Relaxed structures: Ba2Si3O8

Biaxial strain was applied to Ba2Si3O8 in the (001) plane. Positive strain is tensile. The atoms and the rest of the lattice relaxed, so that the only stress is the imposed one.

Ba2Si3O8 (P21), relaxed in r2SCAN (our DFT code):
{"group": "P2_1", "cell": {"a": 12.47, "b": 4.693, "c": 13.99, "beta": 93.49}, "sites": [["Ba", "2a", 0.1431, 0.1936, 0.4671], ["Ba", "2a", 0.144, 0.2058, 0.9692], ["Ba", "2a", 0.417, 0.6928, 0.8888], ["Ba", "2a", 0.4181, 0.7381, 0.3893], ["O", "2a", 0.0014, 0.0972, 0.7864], ["O", "2a", 0.0037, 0.5966, 0.7145], ["O", "2a", 0.0343, 0.6822, 0.4099], ["O", "2a", 0.0351, 0.6847, 0.9114], ["O", "2a", 0.1543, 0.2351, 0.1747], ["O", "2a", 0.1571, 0.2281, 0.6728], ["O", "2a", 0.2648, 0.692, 0.5213], ["O", "2a", 0.2653, 0.7197, 0.0222], ["O", "2a", 0.2864, 0.2371, 0.8357], ["O", "2a", 0.2869, 0.1876, 0.3341], ["O", "2a", 0.3102, 0.8384, 0.7078], ["O", "2a", 0.316, 0.5957, 0.2102], ["O", "2a", 0.3532, 0.0941, 0.1526], ["O", "2a", 0.3591, 0.3412, 0.6576], ["O", "2a", 0.4691, 0.7478, 0.5849], ["O", "2a", 0.4707, 0.6913, 0.0847], ["Si", "2a", 0.0251, 0.2647, 0.1877], ["Si", "2a", 0.0285, 0.2635, 0.688], ["Si", "2a", 0.276, 0.267, 0.2242], ["Si", "2a", 0.2764, 0.1704, 0.7248], ["Si", "2a", 0.3494, 0.6692, 0.6116], ["Si", "2a", 0.3502, 0.7602, 0.1115]]}

Ba2Si3O8 (P21), relaxed in PBEsol (our DFT code):
{"group": "P2_1", "cell": {"a": 12.42, "b": 4.668, "c": 13.926, "beta": 93.6}, "sites": [["Ba", "2a", 0.1433, 0.1934, 0.4672], ["Ba", "2a", 0.144, 0.2044, 0.9692], ["Ba", "2a", 0.4168, 0.6906, 0.89], ["Ba", "2a", 0.4179, 0.74, 0.3905], ["O", "2a", 0.0019, 0.1008, 0.7878], ["O", "2a", 0.0029, 0.6003, 0.7131], ["O", "2a", 0.0353, 0.6809, 0.4117], ["O", "2a", 0.0361, 0.6833, 0.9131], ["O", "2a", 0.1551, 0.2341, 0.1727], ["O", "2a", 0.1578, 0.228, 0.6709], ["O", "2a", 0.2648, 0.6928, 0.5204], ["O", "2a", 0.2653, 0.7203, 0.0213], ["O", "2a", 0.2861, 0.2392, 0.8372], ["O", "2a", 0.2865, 0.1856, 0.3357], ["O", "2a", 0.3113, 0.8334, 0.7097], ["O", "2a", 0.317, 0.6003, 0.212], ["O", "2a", 0.3563, 0.0982, 0.1524], ["O", "2a", 0.3618, 0.3366, 0.6571], ["O", "2a", 0.4711, 0.7485, 0.5839], ["O", "2a", 0.4728, 0.6894, 0.0836], ["Si", "2a", 0.025, 0.2643, 0.1868], ["Si", "2a", 0.0282, 0.2632, 0.6871], ["Si", "2a", 0.2771, 0.2672, 0.2248], ["Si", "2a", 0.2773, 0.1698, 0.7254], ["Si", "2a", 0.3506, 0.6687, 0.6114], ["Si", "2a", 0.3515, 0.7605, 0.1113]]}

Ba2Si3O8 (P21), relaxed in r2SCAN+D3(BJ)-ATM (our DFT code):
{"group": "P2_1", "cell": {"a": 12.42, "b": 4.672, "c": 13.957, "beta": 93.43}, "sites": [["Ba", "2a", 0.1431, 0.1941, 0.4675], ["Ba", "2a", 0.1439, 0.207, 0.9694], ["Ba", "2a", 0.4168, 0.6922, 0.8887], ["Ba", "2a", 0.4177, 0.7364, 0.3893], ["O", "2a", 0.0003, 0.6029, 0.2131], ["O", "2a", 0.0052, 0.6023, 0.7139], ["O", "2a", 0.0352, 0.6851, 0.41], ["O", "2a", 0.0361, 0.688, 0.9114], ["O", "2a", 0.1542, 0.232, 0.1747], ["O", "2a", 0.1569, 0.2258, 0.6728], ["O", "2a", 0.2643, 0.6903, 0.5215], ["O", "2a", 0.2648, 0.72, 0.0223], ["O", "2a", 0.2865, 0.2351, 0.836], ["O", "2a", 0.2871, 0.1877, 0.3346], ["O", "2a", 0.3096, 0.8333, 0.7084], ["O", "2a", 0.315, 0.5982, 0.2106], ["O", "2a", 0.3539, 0.0963, 0.1524], ["O", "2a", 0.3595, 0.3362, 0.6572], ["O", "2a", 0.4694, 0.7462, 0.5849], ["O", "2a", 0.471, 0.6898, 0.0848], ["Si", "2a", 0.0247, 0.2675, 0.1877], ["Si", "2a", 0.0281, 0.2663, 0.6879], ["Si", "2a", 0.276, 0.2673, 0.2245], ["Si", "2a", 0.2763, 0.1672, 0.725], ["Si", "2a", 0.3494, 0.6661, 0.6117], ["Si", "2a", 0.3502, 0.7608, 0.1115]]}

Ba2Si3O8 (P21), relaxed in PBEsol+D3(BJ) (SIESTA):
{"group": "P2_1", "cell": {"a": 12.306, "b": 4.584, "c": 13.812, "beta": 93.34}, "sites": [["Ba", "2a", 0.1439, 0.1972, 0.4691], ["Ba", "2a", 0.1442, 0.211, 0.9702], ["Ba", "2a", 0.417, 0.6893, 0.8885], ["Ba", "2a", 0.4173, 0.7309, 0.3889], ["O", "2a", 0.0074, 0.6276, 0.2096], ["O", "2a", 0.0103, 0.6271, 0.71], ["O", "2a", 0.0393, 0.6937, 0.4125], ["O", "2a", 0.0399, 0.6993, 0.9135], ["O", "2a", 0.1536, 0.2129, 0.1726], ["O", "2a", 0.1554, 0.216, 0.671], ["O", "2a", 0.2627, 0.6898, 0.5197], ["O", "2a", 0.2631, 0.7208, 0.0198], ["O", "2a", 0.2876, 0.229, 0.8384], ["O", "2a", 0.2883, 0.1896, 0.3378], ["O", "2a", 0.3067, 0.8074, 0.7125], ["O", "2a", 0.3087, 0.6145, 0.2132], ["O", "2a", 0.3579, 0.1111, 0.1503], ["O", "2a", 0.361, 0.311, 0.6529], ["O", "2a", 0.4716, 0.7387, 0.585], ["O", "2a", 0.4723, 0.6847, 0.0851], ["Si", "2a", 0.0235, 0.2756, 0.1871], ["Si", "2a", 0.0256, 0.2748, 0.6872], ["Si", "2a", 0.2753, 0.2682, 0.2255], ["Si", "2a", 0.2757, 0.1548, 0.7258], ["Si", "2a", 0.3492, 0.6558, 0.6111], ["Si", "2a", 0.3494, 0.7633, 0.1109]]}

Ba2Si3O8 (P21), -1.5% biaxial strain in the (001) plane, relaxed in r2SCAN (our DFT code):
{"group": "P2_1", "cell": {"a": 12.283, "b": 4.622, "c": 14.147, "beta": 93.11}, "sites": [["Ba", "2a", 0.1432, 0.1964, 0.4688], ["Ba", "2a", 0.1437, 0.2108, 0.9702], ["Ba", "2a", 0.4153, 0.693, 0.8895], ["Ba", "2a", 0.4158, 0.7314, 0.39], ["O", "2a", 0.0038, 0.6118, 0.2133], ["O", "2a", 0.0076, 0.6106, 0.7141], ["O", "2a", 0.0369, 0.6915, 0.4084], ["O", "2a", 0.0376, 0.6958, 0.9096], ["O", "2a", 0.1546, 0.226, 0.1739], ["O", "2a", 0.1566, 0.2195, 0.6725], ["O", "2a", 0.2634, 0.6879, 0.5239], ["O", "2a", 0.2639, 0.7224, 0.0245], ["O", "2a", 0.2852, 0.2317, 0.8343], ["O", "2a", 0.2859, 0.1889, 0.3334], ["O", "2a", 0.3107, 0.8242, 0.7091], ["O", "2a", 0.315, 0.6019, 0.2106], ["O", "2a", 0.357, 0.0996, 0.1533], ["O", "2a", 0.361, 0.3281, 0.6567], ["O", "2a", 0.4707, 0.7421, 0.5837], ["O", "2a", 0.472, 0.6872, 0.0836], ["Si", "2a", 0.0245, 0.2715, 0.1881], ["Si", "2a", 0.0271, 0.2699, 0.6883], ["Si", "2a", 0.2764, 0.2671, 0.2245], ["Si", "2a", 0.2765, 0.1615, 0.7248], ["Si", "2a", 0.3501, 0.6613, 0.6121], ["Si", "2a", 0.3508, 0.762, 0.1119]]}

Ba2Si3O8 (P21), -1.5% biaxial strain in the (001) plane, relaxed in r2SCAN+D3(BJ)-ATM (our DFT code):
{"group": "P2_1", "cell": {"a": 12.234, "b": 4.602, "c": 14.114, "beta": 93.03}, "sites": [["Ba", "2a", 0.1432, 0.1965, 0.4692], ["Ba", "2a", 0.1436, 0.212, 0.9705], ["Ba", "2a", 0.4149, 0.6924, 0.8897], ["Ba", "2a", 0.4153, 0.7301, 0.3901], ["O", "2a", 0.0051, 0.6167, 0.2129], ["O", "2a", 0.0088, 0.6158, 0.7136], ["O", "2a", 0.0378, 0.6931, 0.4085], ["O", "2a", 0.0385, 0.6981, 0.9097], ["O", "2a", 0.1545, 0.2227, 0.1739], ["O", "2a", 0.1564, 0.2176, 0.6725], ["O", "2a", 0.2629, 0.6868, 0.5245], ["O", "2a", 0.2633, 0.7231, 0.025], ["O", "2a", 0.2852, 0.2299, 0.8347], ["O", "2a", 0.2859, 0.1894, 0.3339], ["O", "2a", 0.3103, 0.8201, 0.7099], ["O", "2a", 0.3141, 0.6043, 0.2112], ["O", "2a", 0.3577, 0.1015, 0.1532], ["O", "2a", 0.3615, 0.3235, 0.6564], ["O", "2a", 0.4712, 0.7407, 0.5838], ["O", "2a", 0.4724, 0.6861, 0.0837], ["Si", "2a", 0.0242, 0.2738, 0.188], ["Si", "2a", 0.0268, 0.2725, 0.6882], ["Si", "2a", 0.2763, 0.2672, 0.2248], ["Si", "2a", 0.2763, 0.1592, 0.7251], ["Si", "2a", 0.3502, 0.659, 0.6124], ["Si", "2a", 0.3509, 0.7622, 0.1122]]}

Ba2Si3O8 (P21), -0.75% biaxial strain in the (001) plane, relaxed in r2SCAN (our DFT code):
{"group": "P2_1", "cell": {"a": 12.377, "b": 4.657, "c": 14.068, "beta": 93.3}, "sites": [["Ba", "2a", 0.1432, 0.1952, 0.4679], ["Ba", "2a", 0.1439, 0.2083, 0.9697], ["Ba", "2a", 0.4162, 0.6929, 0.8891], ["Ba", "2a", 0.4169, 0.7345, 0.3896], ["O", "2a", 0.0013, 0.6051, 0.2135], ["O", "2a", 0.0058, 0.6044, 0.7143], ["O", "2a", 0.0357, 0.6874, 0.4092], ["O", "2a", 0.0365, 0.6906, 0.9105], ["O", "2a", 0.1544, 0.2301, 0.1743], ["O", "2a", 0.1569, 0.2239, 0.6726], ["O", "2a", 0.2641, 0.6896, 0.5227], ["O", "2a", 0.2646, 0.721, 0.0234], ["O", "2a", 0.2859, 0.2342, 0.8349], ["O", "2a", 0.2865, 0.1882, 0.3337], ["O", "2a", 0.3104, 0.8313, 0.7084], ["O", "2a", 0.3155, 0.5986, 0.2104], ["O", "2a", 0.3551, 0.0966, 0.1528], ["O", "2a", 0.3601, 0.3343, 0.657], ["O", "2a", 0.4699, 0.7448, 0.5843], ["O", "2a", 0.4715, 0.689, 0.0841], ["Si", "2a", 0.0248, 0.2685, 0.1878], ["Si", "2a", 0.0278, 0.2673, 0.6881], ["Si", "2a", 0.2762, 0.2668, 0.2242], ["Si", "2a", 0.2764, 0.1659, 0.7247], ["Si", "2a", 0.3498, 0.665, 0.6119], ["Si", "2a", 0.3506, 0.7607, 0.1117]]}

Ba2Si3O8 (P21), -0.75% biaxial strain in the (001) plane, relaxed in PBEsol (our DFT code):
{"group": "P2_1", "cell": {"a": 12.327, "b": 4.633, "c": 14.001, "beta": 93.4}, "sites": [["Ba", "2a", 0.1433, 0.1956, 0.468], ["Ba", "2a", 0.144, 0.2073, 0.9697], ["Ba", "2a", 0.4159, 0.691, 0.8904], ["Ba", "2a", 0.4168, 0.7356, 0.3908], ["O", "2a", 0.0009, 0.6091, 0.2121], ["O", "2a", 0.0051, 0.6085, 0.7129], ["O", "2a", 0.0366, 0.6864, 0.4111], ["O", "2a", 0.0373, 0.6896, 0.9123], ["O", "2a", 0.1553, 0.229, 0.1724], ["O", "2a", 0.1576, 0.2238, 0.6709], ["O", "2a", 0.2641, 0.6898, 0.5217], ["O", "2a", 0.2646, 0.7215, 0.0225], ["O", "2a", 0.2857, 0.2355, 0.8365], ["O", "2a", 0.2862, 0.1866, 0.3353], ["O", "2a", 0.3114, 0.8259, 0.7103], ["O", "2a", 0.3165, 0.6033, 0.2122], ["O", "2a", 0.3582, 0.1009, 0.1525], ["O", "2a", 0.3627, 0.3293, 0.6566], ["O", "2a", 0.4719, 0.7452, 0.5833], ["O", "2a", 0.4735, 0.6874, 0.0831], ["Si", "2a", 0.0247, 0.2683, 0.187], ["Si", "2a", 0.0275, 0.2671, 0.6873], ["Si", "2a", 0.2773, 0.2671, 0.2249], ["Si", "2a", 0.2774, 0.1651, 0.7254], ["Si", "2a", 0.3509, 0.6642, 0.6116], ["Si", "2a", 0.3519, 0.761, 0.1115]]}

Ba2Si3O8 (P21), -0.75% biaxial strain in the (001) plane, relaxed in r2SCAN+D3(BJ)-ATM (our DFT code):
{"group": "P2_1", "cell": {"a": 12.327, "b": 4.637, "c": 14.035, "beta": 93.24}, "sites": [["Ba", "2a", 0.1432, 0.1955, 0.4684], ["Ba", "2a", 0.1438, 0.2096, 0.97], ["Ba", "2a", 0.4159, 0.6922, 0.8892], ["Ba", "2a", 0.4166, 0.733, 0.3897], ["O", "2a", 0.0029, 0.6103, 0.213], ["O", "2a", 0.0072, 0.6096, 0.7137], ["O", "2a", 0.0365, 0.6897, 0.4092], ["O", "2a", 0.0373, 0.6935, 0.9105], ["O", "2a", 0.1543, 0.227, 0.1744], ["O", "2a", 0.1566, 0.2215, 0.6727], ["O", "2a", 0.2636, 0.6883, 0.523], ["O", "2a", 0.2641, 0.7216, 0.0236], ["O", "2a", 0.2859, 0.2324, 0.8353], ["O", "2a", 0.2866, 0.1886, 0.3342], ["O", "2a", 0.3099, 0.8264, 0.7091], ["O", "2a", 0.3145, 0.6012, 0.2109], ["O", "2a", 0.3559, 0.0988, 0.1528], ["O", "2a", 0.3605, 0.3295, 0.6567], ["O", "2a", 0.4703, 0.7433, 0.5844], ["O", "2a", 0.4717, 0.6877, 0.0843], ["Si", "2a", 0.0245, 0.2709, 0.1878], ["Si", "2a", 0.0274, 0.2698, 0.6881], ["Si", "2a", 0.2762, 0.2671, 0.2246], ["Si", "2a", 0.2763, 0.1629, 0.725], ["Si", "2a", 0.3498, 0.6623, 0.6121], ["Si", "2a", 0.3505, 0.7614, 0.1119]]}

Ba2Si3O8 (P21), -0.75% biaxial strain in the (001) plane, relaxed in PBEsol+D3(BJ) (SIESTA):
{"group": "P2_1", "cell": {"a": 12.213, "b": 4.549, "c": 13.901, "beta": 93.13}, "sites": [["Ba", "2a", 0.1438, 0.1979, 0.4702], ["Ba", "2a", 0.1441, 0.213, 0.971], ["Ba", "2a", 0.4158, 0.6898, 0.8891], ["Ba", "2a", 0.4158, 0.7284, 0.3894], ["O", "2a", 0.009, 0.6325, 0.2096], ["O", "2a", 0.0115, 0.6319, 0.71], ["O", "2a", 0.0403, 0.6961, 0.4116], ["O", "2a", 0.0408, 0.7026, 0.9126], ["O", "2a", 0.1537, 0.2093, 0.1723], ["O", "2a", 0.1553, 0.2127, 0.6707], ["O", "2a", 0.2621, 0.6892, 0.5215], ["O", "2a", 0.2624, 0.7219, 0.0215], ["O", "2a", 0.2865, 0.2271, 0.8378], ["O", "2a", 0.2872, 0.1904, 0.3374], ["O", "2a", 0.3074, 0.8022, 0.7131], ["O", "2a", 0.3085, 0.6173, 0.2136], ["O", "2a", 0.3596, 0.1135, 0.151], ["O", "2a", 0.3622, 0.306, 0.6529], ["O", "2a", 0.4727, 0.7366, 0.5842], ["O", "2a", 0.4731, 0.6839, 0.0845], ["Si", "2a", 0.0233, 0.2775, 0.1873], ["Si", "2a", 0.0251, 0.2766, 0.6874], ["Si", "2a", 0.2753, 0.2682, 0.2257], ["Si", "2a", 0.2757, 0.152, 0.7259], ["Si", "2a", 0.3498, 0.6534, 0.6116], ["Si", "2a", 0.3498, 0.7639, 0.1114]]}

Ba2Si3O8 (P21), +0.75% biaxial strain in the (001) plane, relaxed in r2SCAN (our DFT code):
{"group": "P2_1", "cell": {"a": 12.564, "b": 4.728, "c": 13.917, "beta": 93.68}, "sites": [["Ba", "2a", 0.1431, 0.1914, 0.4664], ["Ba", "2a", 0.1441, 0.2034, 0.9688], ["Ba", "2a", 0.4177, 0.6926, 0.8884], ["Ba", "2a", 0.4191, 0.742, 0.3889], ["O", "2a", 0.0017, 0.5884, 0.7148], ["O", "2a", 0.0042, 0.0889, 0.7862], ["O", "2a", 0.0329, 0.6769, 0.4106], ["O", "2a", 0.0338, 0.6787, 0.9122], ["O", "2a", 0.154, 0.2402, 0.1752], ["O", "2a", 0.1574, 0.2322, 0.673], ["O", "2a", 0.2655, 0.6952, 0.52], ["O", "2a", 0.2659, 0.7182, 0.021], ["O", "2a", 0.2869, 0.2402, 0.8363], ["O", "2a", 0.2873, 0.1868, 0.3346], ["O", "2a", 0.3101, 0.8457, 0.7071], ["O", "2a", 0.3164, 0.5927, 0.2099], ["O", "2a", 0.351, 0.0916, 0.1522], ["O", "2a", 0.358, 0.3484, 0.6581], ["O", "2a", 0.4682, 0.7507, 0.5853], ["O", "2a", 0.47, 0.6937, 0.0853], ["Si", "2a", 0.0253, 0.2609, 0.1875], ["Si", "2a", 0.0292, 0.2595, 0.6879], ["Si", "2a", 0.2758, 0.2672, 0.2242], ["Si", "2a", 0.2764, 0.175, 0.7248], ["Si", "2a", 0.349, 0.6736, 0.6113], ["Si", "2a", 0.3498, 0.7597, 0.1112]]}

Ba2Si3O8 (P21), +0.75% biaxial strain in the (001) plane, relaxed in PBEsol (our DFT code):
{"group": "P2_1", "cell": {"a": 12.513, "b": 4.703, "c": 13.852, "beta": 93.77}, "sites": [["Ba", "2a", 0.1432, 0.1908, 0.4665], ["Ba", "2a", 0.1441, 0.2018, 0.9687], ["Ba", "2a", 0.4175, 0.6899, 0.8897], ["Ba", "2a", 0.4189, 0.7448, 0.3901], ["O", "2a", 0.0007, 0.5915, 0.7134], ["O", "2a", 0.0047, 0.092, 0.7876], ["O", "2a", 0.0339, 0.6748, 0.4124], ["O", "2a", 0.0347, 0.6766, 0.914], ["O", "2a", 0.1549, 0.2393, 0.173], ["O", "2a", 0.158, 0.2321, 0.6711], ["O", "2a", 0.2656, 0.6967, 0.5191], ["O", "2a", 0.266, 0.7194, 0.0202], ["O", "2a", 0.2864, 0.2432, 0.8379], ["O", "2a", 0.2866, 0.1845, 0.3361], ["O", "2a", 0.3113, 0.8412, 0.7092], ["O", "2a", 0.3175, 0.5972, 0.2119], ["O", "2a", 0.3544, 0.0957, 0.1522], ["O", "2a", 0.3607, 0.3443, 0.6576], ["O", "2a", 0.4704, 0.752, 0.5844], ["O", "2a", 0.472, 0.6916, 0.0842], ["Si", "2a", 0.0253, 0.2601, 0.1866], ["Si", "2a", 0.0289, 0.2588, 0.687], ["Si", "2a", 0.2768, 0.2674, 0.2248], ["Si", "2a", 0.2773, 0.1749, 0.7254], ["Si", "2a", 0.3503, 0.6737, 0.6112], ["Si", "2a", 0.3512, 0.76, 0.1111]]}

Ba2Si3O8 (P21), +0.75% biaxial strain in the (001) plane, relaxed in r2SCAN+D3(BJ)-ATM (our DFT code):
{"group": "P2_1", "cell": {"a": 12.513, "b": 4.707, "c": 13.881, "beta": 93.64}, "sites": [["Ba", "2a", 0.1431, 0.1924, 0.4668], ["Ba", "2a", 0.144, 0.2046, 0.969], ["Ba", "2a", 0.4176, 0.692, 0.8884], ["Ba", "2a", 0.4188, 0.7399, 0.3889], ["O", "2a", 0.0022, 0.0953, 0.7867], ["O", "2a", 0.0034, 0.5948, 0.7142], ["O", "2a", 0.0338, 0.6804, 0.4107], ["O", "2a", 0.0348, 0.6826, 0.9122], ["O", "2a", 0.154, 0.2367, 0.1753], ["O", "2a", 0.1571, 0.2297, 0.6731], ["O", "2a", 0.265, 0.6928, 0.5202], ["O", "2a", 0.2655, 0.7189, 0.0211], ["O", "2a", 0.2871, 0.2379, 0.8368], ["O", "2a", 0.2876, 0.1871, 0.3351], ["O", "2a", 0.3094, 0.8402, 0.7078], ["O", "2a", 0.3154, 0.5952, 0.2104], ["O", "2a", 0.3519, 0.0938, 0.1522], ["O", "2a", 0.3584, 0.343, 0.6577], ["O", "2a", 0.4685, 0.7489, 0.5856], ["O", "2a", 0.4702, 0.6919, 0.0855], ["Si", "2a", 0.025, 0.264, 0.1875], ["Si", "2a", 0.0288, 0.2628, 0.6878], ["Si", "2a", 0.2758, 0.2674, 0.2245], ["Si", "2a", 0.2763, 0.1715, 0.7251], ["Si", "2a", 0.3489, 0.6702, 0.6115], ["Si", "2a", 0.3497, 0.7603, 0.1113]]}

Ba2Si3O8 (P21), +0.75% biaxial strain in the (001) plane, relaxed in PBEsol+D3(BJ) (SIESTA):
{"group": "P2_1", "cell": {"a": 12.398, "b": 4.618, "c": 13.726, "beta": 93.56}, "sites": [["Ba", "2a", 0.144, 0.196, 0.4682], ["Ba", "2a", 0.1444, 0.2089, 0.9695], ["Ba", "2a", 0.4181, 0.6886, 0.8879], ["Ba", "2a", 0.4186, 0.7338, 0.3884], ["O", "2a", 0.0057, 0.6222, 0.2096], ["O", "2a", 0.009, 0.6217, 0.71], ["O", "2a", 0.0382, 0.6909, 0.4134], ["O", "2a", 0.039, 0.6957, 0.9144], ["O", "2a", 0.1534, 0.2167, 0.1731], ["O", "2a", 0.1555, 0.2192, 0.6714], ["O", "2a", 0.2634, 0.691, 0.5179], ["O", "2a", 0.2637, 0.7197, 0.0183], ["O", "2a", 0.2886, 0.2311, 0.8392], ["O", "2a", 0.2893, 0.1887, 0.3383], ["O", "2a", 0.3061, 0.8128, 0.7119], ["O", "2a", 0.3088, 0.6119, 0.213], ["O", "2a", 0.3561, 0.1089, 0.1498], ["O", "2a", 0.3599, 0.3161, 0.653], ["O", "2a", 0.4706, 0.7408, 0.5858], ["O", "2a", 0.4715, 0.6858, 0.0859], ["Si", "2a", 0.0238, 0.2734, 0.1869], ["Si", "2a", 0.0262, 0.2726, 0.687], ["Si", "2a", 0.2753, 0.2683, 0.2254], ["Si", "2a", 0.2756, 0.1578, 0.7258], ["Si", "2a", 0.3486, 0.6585, 0.6107], ["Si", "2a", 0.3489, 0.7628, 0.1105]]}

Ba2Si3O8 (P21), +1.5% biaxial strain in the (001) plane, relaxed in r2SCAN (our DFT code):
{"group": "P2_1", "cell": {"a": 12.657, "b": 4.763, "c": 13.844, "beta": 93.86}, "sites": [["Ba", "2a", 0.143, 0.1885, 0.4658], ["Ba", "2a", 0.1442, 0.2007, 0.9685], ["Ba", "2a", 0.4182, 0.692, 0.8881], ["Ba", "2a", 0.4199, 0.7467, 0.3886], ["O", "2a", 0.0002, 0.0794, 0.2848], ["O", "2a", 0.0067, 0.0797, 0.7859], ["O", "2a", 0.0315, 0.6708, 0.4113], ["O", "2a", 0.0323, 0.6723, 0.9131], ["O", "2a", 0.1538, 0.2445, 0.1759], ["O", "2a", 0.1575, 0.2353, 0.6733], ["O", "2a", 0.2663, 0.7, 0.5189], ["O", "2a", 0.2665, 0.7179, 0.02], ["O", "2a", 0.2872, 0.2442, 0.8371], ["O", "2a", 0.2875, 0.1863, 0.3352], ["O", "2a", 0.3103, 0.8535, 0.7067], ["O", "2a", 0.3166, 0.59, 0.2097], ["O", "2a", 0.349, 0.0893, 0.1524], ["O", "2a", 0.3567, 0.356, 0.6586], ["O", "2a", 0.4676, 0.7537, 0.5859], ["O", "2a", 0.4691, 0.6964, 0.0859], ["Si", "2a", 0.0255, 0.2563, 0.1875], ["Si", "2a", 0.0298, 0.2547, 0.6878], ["Si", "2a", 0.2754, 0.2676, 0.2244], ["Si", "2a", 0.2763, 0.1799, 0.7249], ["Si", "2a", 0.3487, 0.6787, 0.6112], ["Si", "2a", 0.3493, 0.7596, 0.1111]]}

Ba2Si3O8 (P21), +1.5% biaxial strain in the (001) plane, relaxed in PBEsol (our DFT code):
{"group": "P2_1", "cell": {"a": 12.607, "b": 4.738, "c": 13.777, "beta": 93.91}, "sites": [["Ba", "2a", 0.143, 0.1902, 0.466], ["Ba", "2a", 0.1441, 0.2001, 0.9684], ["Ba", "2a", 0.418, 0.6888, 0.8895], ["Ba", "2a", 0.4196, 0.7486, 0.3899], ["O", "2a", 0.0002, 0.0848, 0.2862], ["O", "2a", 0.0061, 0.0853, 0.7873], ["O", "2a", 0.0327, 0.6714, 0.4131], ["O", "2a", 0.0335, 0.6728, 0.9147], ["O", "2a", 0.1546, 0.2422, 0.1737], ["O", "2a", 0.1579, 0.2339, 0.6715], ["O", "2a", 0.2662, 0.7003, 0.5181], ["O", "2a", 0.2665, 0.7187, 0.0192], ["O", "2a", 0.2867, 0.2463, 0.8387], ["O", "2a", 0.2869, 0.1836, 0.3368], ["O", "2a", 0.3115, 0.8477, 0.7089], ["O", "2a", 0.3175, 0.594, 0.2117], ["O", "2a", 0.3526, 0.0927, 0.1524], ["O", "2a", 0.3593, 0.3505, 0.658], ["O", "2a", 0.4696, 0.7539, 0.5849], ["O", "2a", 0.471, 0.6933, 0.0848], ["Si", "2a", 0.0255, 0.257, 0.1866], ["Si", "2a", 0.0294, 0.2556, 0.687], ["Si", "2a", 0.2764, 0.2671, 0.2249], ["Si", "2a", 0.2771, 0.1785, 0.7255], ["Si", "2a", 0.35, 0.6775, 0.611], ["Si", "2a", 0.3506, 0.7593, 0.111]]}

Ba2Si3O8 (P21), +1.5% biaxial strain in the (001) plane, relaxed in r2SCAN+D3(BJ)-ATM (our DFT code):
{"group": "P2_1", "cell": {"a": 12.606, "b": 4.742, "c": 13.807, "beta": 93.85}, "sites": [["Ba", "2a", 0.143, 0.1893, 0.466], ["Ba", "2a", 0.1442, 0.2019, 0.9687], ["Ba", "2a", 0.4182, 0.6923, 0.888], ["Ba", "2a", 0.4198, 0.7444, 0.3885], ["O", "2a", 0.001, 0.585, 0.7146], ["O", "2a", 0.0055, 0.0854, 0.7865], ["O", "2a", 0.0323, 0.6733, 0.4114], ["O", "2a", 0.0332, 0.6749, 0.9131], ["O", "2a", 0.1537, 0.2425, 0.1759], ["O", "2a", 0.1575, 0.2344, 0.6732], ["O", "2a", 0.2658, 0.6966, 0.5188], ["O", "2a", 0.2661, 0.7179, 0.0199], ["O", "2a", 0.2875, 0.2417, 0.8375], ["O", "2a", 0.2879, 0.1868, 0.3355], ["O", "2a", 0.3095, 0.8481, 0.7072], ["O", "2a", 0.3158, 0.5926, 0.2103], ["O", "2a", 0.3499, 0.0917, 0.1521], ["O", "2a", 0.3574, 0.3507, 0.6584], ["O", "2a", 0.4677, 0.7526, 0.586], ["O", "2a", 0.4693, 0.695, 0.086], ["Si", "2a", 0.0252, 0.2591, 0.1874], ["Si", "2a", 0.0296, 0.2577, 0.6877], ["Si", "2a", 0.2755, 0.2681, 0.2245], ["Si", "2a", 0.2763, 0.1766, 0.7252], ["Si", "2a", 0.3486, 0.6752, 0.6113], ["Si", "2a", 0.3493, 0.7602, 0.1112]]}

Ba2Si3O8 (P21), +1.5% biaxial strain in the (001) plane, relaxed in PBEsol+D3(BJ) (SIESTA):
{"group": "P2_1", "cell": {"a": 12.49, "b": 4.652, "c": 13.642, "beta": 93.79}, "sites": [["Ba", "2a", 0.144, 0.1951, 0.4672], ["Ba", "2a", 0.1446, 0.2068, 0.9689], ["Ba", "2a", 0.4191, 0.6884, 0.8873], ["Ba", "2a", 0.4198, 0.7368, 0.388], ["O", "2a", 0.0034, 0.6166, 0.2095], ["O", "2a", 0.0072, 0.616, 0.7099], ["O", "2a", 0.0369, 0.6866, 0.4143], ["O", "2a", 0.038, 0.6909, 0.9154], ["O", "2a", 0.1533, 0.2223, 0.1735], ["O", "2a", 0.1559, 0.2246, 0.6716], ["O", "2a", 0.2638, 0.69, 0.5162], ["O", "2a", 0.2642, 0.7182, 0.0168], ["O", "2a", 0.2897, 0.2321, 0.8401], ["O", "2a", 0.2903, 0.1879, 0.3388], ["O", "2a", 0.3051, 0.8183, 0.7111], ["O", "2a", 0.3093, 0.6094, 0.2129], ["O", "2a", 0.3542, 0.1066, 0.1492], ["O", "2a", 0.3593, 0.3216, 0.6537], ["O", "2a", 0.4695, 0.7439, 0.5866], ["O", "2a", 0.4707, 0.6873, 0.0865], ["Si", "2a", 0.0239, 0.2711, 0.1867], ["Si", "2a", 0.0269, 0.2704, 0.6867], ["Si", "2a", 0.2753, 0.2686, 0.2254], ["Si", "2a", 0.2756, 0.1612, 0.7259], ["Si", "2a", 0.348, 0.661, 0.6104], ["Si", "2a", 0.3485, 0.7624, 0.1101]]}
